Co3Cu2NiAl6 (Pm)

This crystal was derived from Co5NiAl6 (P2/m; itself made from CoAl by substitution) by replacing 40% of the Co by Cu in an ordered pattern.

Method
VASP relaxed the cell in r2SCAN, with PBE PAW potentials (Al, Co, Ni, Cu), a 500 eV cutoff, Gaussian smearing of 0.1 eV. A copy was also relaxed with the machine-learned potential MACE-MPA-0.

Computing times, on virtual CPUs of a shared Intel Xeon server
Method | k-points | One run
r2SCAN (VASP) | 5×11×4 | 3.3 min on 12 CPUs
MACE-MPA-0 | n/a | under 1 s on 1 CPU
One run is the wall time to compute the 12-atom cell from scratch, at fixed geometry with those k-points, plus any analysis of its bands, orbitals and charges, which differs between methods.

In a related crystal, the density of states within 0.4 eV of E_F still moved on a denser k-mesh. The properties listed below are for a state with no moment on Co or Ni. The density of states is a broadened average over interpolated bands, and can be 20% or more from the value at the Fermi level itself.

Properties
Property | r2SCAN | MACE-MPA-0
Formation energy (eV/atom) | −0.465 | −0.486
Volume per atom (Å³) | 11.84 | 12.11
Bulk modulus (GPa) | n/a | 164
Density of states within 0.4 eV of E_F (states/eV per atom) | 0.45 | n/a

It has no band gap in r2SCAN, and the states at the Fermi level are mainly Co d. The force field EAM disagrees on the volume per atom, giving 13.29 Å³.

Stability
At 0 K, MACE-MPA-0 finds no imaginary vibration in a supercell of 24 atoms. Its r2SCAN energy of mixing from Co5NiAl6 and Cu5NiAl6 in the P2/m structure is −4 meV/atom.

Structure
Monoclinic, Pm (No. 6), with a = 6.458 Å, b = 2.832 Å, c = 8.171 Å, β = 108.0°
Al 1a (0.678, 0, 0.920), 1a (0.337, 0, 0.585), 1a (0.989, 0, 0.749), 1a (0.988, 0, 0.244), 1a (0.676, 0, 0.420), 1a (0.332, 0, 0.083)
Cu 1b (0.335, 1/2, 0.834), 1b (0.333, 1/2, 0.333)
Co 1b (0.665, 1/2, 0.667), 1b (0.662, 1/2, 0.165), 1b (0.003, 1/2, 0.000)
Ni 1b (0.002, 1/2, 0.500)